Relaxed structures: IrAsTe

Films of IrAsTe with (010) faces were cut to different thicknesses. Each has the bulk's composition, and bare surfaces. The in-plane lattice was held at the bulk's, and all atoms relaxed.

IrAsTe (Pca21), relaxed in r2SCAN+D3(BJ):
{"group": "Pca2_1", "cell": {"a": 6.175, "b": 6.184, "c": 6.176}, "sites": [["As", "4a", 0.1253, 0.88, 0.1297], ["Ir", "4a", 0.0108, 0.7645, 0.5003], ["Te", "4a", 0.1183, 0.364, 0.3858]]}

The (010) surface of IrAsTe (Pca21), 6.2 Å film, relaxed in HSE06:
12
Lattice="6.1691 0 0 0 6.1685 0 0 0 17.5049" pbc="T T F"
Te 0.751 0.738 6.479
Te 3.836 2.347 6.479
Ir 6.142 3.104 7.436
Ir 3.057 6.148 7.436
As 2.263 3.876 7.948
As 5.348 5.376 7.948
As 2.263 0.792 9.557
As 5.348 2.292 9.557
Ir 6.142 0.02 10.069
Ir 3.057 3.064 10.069
Te 0.751 3.822 11.026
Te 3.836 5.431 11.026

The (010) surface of IrAsTe (Pca21), 6.2 Å film, relaxed in PBEsol:
12
Lattice="6.1659 0 0 0 6.1661 0 0 0 17.5049" pbc="T T F"
Te 0.767 0.766 6.475
Te 3.85 2.317 6.475
Ir 6.138 3.097 7.454
Ir 3.055 6.152 7.454
As 2.246 3.894 7.927
As 5.329 5.355 7.927
As 2.246 0.811 9.578
As 5.329 2.272 9.578
Ir 6.138 0.014 10.051
Ir 3.055 3.069 10.051
Te 0.767 3.849 11.03
Te 3.85 5.4 11.03

The (010) surface of IrAsTe (Pca21), 6.2 Å film, relaxed in r2SCAN:
12
Lattice="6.2048 0 0 0 6.2045 0 0 0 17.5049" pbc="T T F"
Te 0.764 0.75 6.454
Te 3.867 2.352 6.454
Ir 6.173 3.121 7.443
Ir 3.071 6.185 7.443
As 2.272 3.904 7.931
As 5.374 5.403 7.931
As 2.272 0.802 9.574
As 5.374 2.301 9.574
Ir 6.173 0.019 10.062
Ir 3.071 3.083 10.062
Te 0.764 3.853 11.051
Te 3.867 5.454 11.051

The (010) surface of IrAsTe (Pca21), 6.2 Å film, relaxed in r2SCAN+D3(BJ):
12
Lattice="6.1756 0 0 0 6.1753 0 0 0 17.5049" pbc="T T F"
Te 0.757 0.74 6.443
Te 3.845 2.348 6.443
Ir 6.146 3.108 7.44
Ir 3.058 6.155 7.44
As 2.263 3.883 7.937
As 5.351 5.38 7.937
As 2.263 0.795 9.567
As 5.351 2.292 9.567
Ir 6.146 0.021 10.065
Ir 3.058 3.067 10.065
Te 0.757 3.828 11.061
Te 3.845 5.435 11.061

The (010) surface of IrAsTe (Pca21), 12.3 Å film, relaxed in HSE06:
24
Lattice="6.1691 0 0 0 6.1685 0 0 0 23.6792" pbc="T T F"
Te 0.775 0.733 6.45
Te 3.86 2.352 6.45
Ir 6.162 3.106 7.422
Ir 3.077 6.147 7.422
As 2.306 3.854 7.976
As 5.39 5.399 7.976
As 2.239 0.785 9.492
As 5.323 2.299 9.492
Ir 6.15 0.066 10.197
Ir 3.066 3.018 10.197
Te 0.681 3.814 10.989
Te 3.765 5.439 10.989
Te 0.681 0.73 12.69
Te 3.765 2.355 12.69
Ir 6.15 3.15 13.482
Ir 3.066 6.102 13.482
As 2.239 3.87 14.187
As 5.323 5.383 14.187
As 2.306 0.77 15.703
As 5.39 2.314 15.703
Ir 6.162 0.021 16.257
Ir 3.077 3.063 16.257
Te 0.775 3.817 17.229
Te 3.86 5.436 17.229

The (010) surface of IrAsTe (Pca21), 12.3 Å film, relaxed in PBEsol:
24
Lattice="6.1659 0 0 0 6.1661 0 0 0 23.6792" pbc="T T F"
Te 0.804 0.762 6.449
Te 3.887 2.321 6.449
Ir 0.008 3.103 7.434
Ir 3.091 6.147 7.434
As 2.303 3.866 7.967
As 5.386 5.383 7.967
As 2.214 0.797 9.487
As 5.297 2.286 9.487
Ir 6.137 0.067 10.189
Ir 3.054 3.016 10.189
Te 0.672 3.817 10.998
Te 3.755 5.432 10.998
Te 0.672 0.734 12.681
Te 3.755 2.349 12.681
Ir 6.137 3.15 13.49
Ir 3.054 6.099 13.49
As 2.214 3.881 14.192
As 5.297 5.369 14.192
As 2.303 0.783 15.713
As 5.386 2.3 15.713
Ir 0.008 0.02 16.245
Ir 3.091 3.063 16.245
Te 0.804 3.845 17.23
Te 3.887 5.404 17.23

The (010) surface of IrAsTe (Pca21), 12.3 Å film, relaxed in r2SCAN:
24
Lattice="6.2048 0 0 0 6.2045 0 0 0 23.6792" pbc="T T F"
Te 0.785 0.741 6.408
Te 3.887 2.361 6.408
Ir 6.193 3.123 7.402
Ir 3.09 6.184 7.402
As 2.313 3.879 7.943
As 5.415 5.428 7.943
As 2.252 0.791 9.477
As 5.355 2.312 9.477
Ir 6.187 0.069 10.176
Ir 3.085 3.033 10.176
Te 0.688 3.839 10.988
Te 3.79 5.467 10.988
Te 0.688 0.737 12.692
Te 3.79 2.365 12.692
Ir 6.187 3.171 13.503
Ir 3.085 6.136 13.503
As 2.252 3.893 14.202
As 5.355 5.414 14.202
As 2.313 0.777 15.736
As 5.415 2.325 15.736
Ir 6.193 0.021 16.277
Ir 3.09 3.081 16.277
Te 0.785 3.843 17.271
Te 3.887 5.463 17.271

The (010) surface of IrAsTe (Pca21), 12.3 Å film, relaxed in r2SCAN+D3(BJ):
24
Lattice="6.1756 0 0 0 6.1753 0 0 0 23.6792" pbc="T T F"
Te 0.775 0.732 6.414
Te 3.863 2.356 6.414
Ir 6.163 3.11 7.412
Ir 3.075 6.153 7.412
As 2.3 3.86 7.96
As 5.388 5.403 7.96
As 2.245 0.786 9.485
As 5.332 2.302 9.485
Ir 6.161 0.069 10.185
Ir 3.073 3.019 10.185
Te 0.688 3.821 10.993
Te 3.775 5.442 10.993
Te 0.688 0.733 12.686
Te 3.775 2.354 12.686
Ir 6.161 3.156 13.494
Ir 3.073 6.106 13.494
As 2.245 3.874 14.195
As 5.332 5.389 14.195
As 2.3 0.772 15.719
As 5.388 2.316 15.719
Ir 6.163 0.023 16.267
Ir 3.075 3.065 16.267
Te 0.775 3.82 17.265
Te 3.863 5.443 17.265

The (010) surface of IrAsTe (Pca21), 18.5 Å film, relaxed in HSE06:
36
Lattice="6.1691 0 0 0 6.1685 0 0 0 29.8534" pbc="T T F"
Te 0.78 0.732 6.45
Te 3.864 2.352 6.45
Ir 6.166 3.106 7.422
Ir 3.081 6.147 7.422
As 2.31 3.854 7.976
As 5.394 5.399 7.976
As 2.245 0.785 9.492
As 5.329 2.299 9.492
Ir 6.156 0.066 10.198
Ir 3.071 3.019 10.198
Te 0.688 3.815 10.992
Te 3.772 5.438 10.992
Te 0.692 0.726 12.684
Te 3.776 2.358 12.684
Ir 6.158 3.149 13.469
Ir 3.074 6.104 13.469
As 2.275 3.859 14.184
As 5.36 5.394 14.184
As 2.275 0.774 15.669
As 5.36 2.31 15.669
Ir 6.158 0.064 16.384
Ir 3.074 3.02 16.384
Te 0.692 3.811 17.17
Te 3.776 5.442 17.17
Te 0.688 0.73 18.862
Te 3.772 2.354 18.862
Ir 6.156 3.15 19.656
Ir 3.071 6.103 19.656
As 2.245 3.869 20.361
As 5.329 5.384 20.361
As 2.31 0.77 21.878
As 5.394 2.315 21.878
Ir 6.166 0.021 22.431
Ir 3.081 3.063 22.431
Te 0.78 3.817 23.403
Te 3.864 5.436 23.403

The (010) surface of IrAsTe (Pca21), 18.5 Å film, relaxed in PBEsol:
36
Lattice="6.1659 0 0 0 6.1661 0 0 0 29.8534" pbc="T T F"
Te 0.812 0.761 6.451
Te 3.895 2.322 6.451
Ir 0.016 3.103 7.435
Ir 3.099 6.146 7.435
As 2.311 3.866 7.968
As 5.394 5.383 7.968
As 2.224 0.797 9.487
As 5.307 2.286 9.487
Ir 6.145 0.067 10.191
Ir 3.062 3.016 10.191
Te 0.684 3.819 11
Te 3.767 5.43 11
Te 0.69 0.732 12.676
Te 3.773 2.351 12.676
Ir 6.15 3.152 13.474
Ir 3.067 6.097 13.474
As 2.257 3.865 14.192
As 5.34 5.384 14.192
As 2.257 0.782 15.662
As 5.34 2.301 15.662
Ir 6.15 0.069 16.38
Ir 3.067 3.014 16.38
Te 0.69 3.815 17.178
Te 3.773 5.434 17.178
Te 0.684 0.736 18.853
Te 3.767 2.347 18.853
Ir 6.145 3.15 19.662
Ir 3.062 6.099 19.662
As 2.224 3.88 20.366
As 5.307 5.369 20.366
As 2.311 0.783 21.885
As 5.394 2.3 21.885
Ir 0.016 0.02 22.418
Ir 3.099 3.063 22.418
Te 0.812 3.844 23.402
Te 3.895 5.405 23.402

The (010) surface of IrAsTe (Pca21), 18.5 Å film, relaxed in r2SCAN:
36
Lattice="6.2048 0 0 0 6.2045 0 0 0 29.8534" pbc="T T F"
Te 0.789 0.741 6.389
Te 3.891 2.361 6.389
Ir 6.197 3.123 7.384
Ir 3.094 6.184 7.384
As 2.317 3.879 7.924
As 5.419 5.428 7.924
As 2.257 0.791 9.457
As 5.359 2.312 9.457
Ir 6.191 0.068 10.158
Ir 3.088 3.034 10.158
Te 0.694 3.84 10.969
Te 3.796 5.467 10.969
Te 0.699 0.733 12.667
Te 3.802 2.369 12.667
Ir 6.195 3.17 13.466
Ir 3.093 6.136 13.466
As 2.289 3.88 14.18
As 5.392 5.426 14.18
As 2.289 0.778 15.673
As 5.392 2.324 15.673
Ir 6.195 0.068 16.388
Ir 3.093 3.034 16.388
Te 0.699 3.836 17.187
Te 3.802 5.471 17.187
Te 0.694 0.738 18.884
Te 3.796 2.365 18.884
Ir 6.191 3.171 19.695
Ir 3.088 6.136 19.695
As 2.257 3.893 20.396
As 5.359 5.414 20.396
As 2.317 0.777 21.929
As 5.419 2.326 21.929
Ir 6.197 0.021 22.47
Ir 3.094 3.081 22.47
Te 0.789 3.844 23.465
Te 3.891 5.463 23.465

The (010) surface of IrAsTe (Pca21), 18.5 Å film, relaxed in r2SCAN+D3(BJ):
36
Lattice="6.1756 0 0 0 6.1753 0 0 0 29.8534" pbc="T T F"
Te 0.778 0.732 6.41
Te 3.866 2.356 6.41
Ir 6.166 3.11 7.408
Ir 3.078 6.153 7.408
As 2.303 3.859 7.955
As 5.391 5.403 7.955
As 2.248 0.786 9.479
As 5.336 2.302 9.479
Ir 6.164 0.069 10.181
Ir 3.076 3.019 10.181
Te 0.693 3.822 10.989
Te 3.781 5.441 10.989
Te 0.698 0.73 12.675
Te 3.785 2.358 12.675
Ir 6.168 3.155 13.471
Ir 3.08 6.108 13.471
As 2.279 3.862 14.184
As 5.367 5.4 14.184
As 2.279 0.775 15.67
As 5.367 2.313 15.67
Ir 6.168 0.068 16.382
Ir 3.08 3.02 16.382
Te 0.698 3.818 17.178
Te 3.785 5.445 17.178
Te 0.693 0.734 18.864
Te 3.781 2.353 18.864
Ir 6.164 3.156 19.672
Ir 3.076 6.107 19.672
As 2.248 3.874 20.374
As 5.336 5.389 20.374
As 2.303 0.772 21.898
As 5.391 2.316 21.898
Ir 6.166 0.023 22.446
Ir 3.078 3.065 22.446
Te 0.778 3.819 23.443
Te 3.866 5.444 23.443
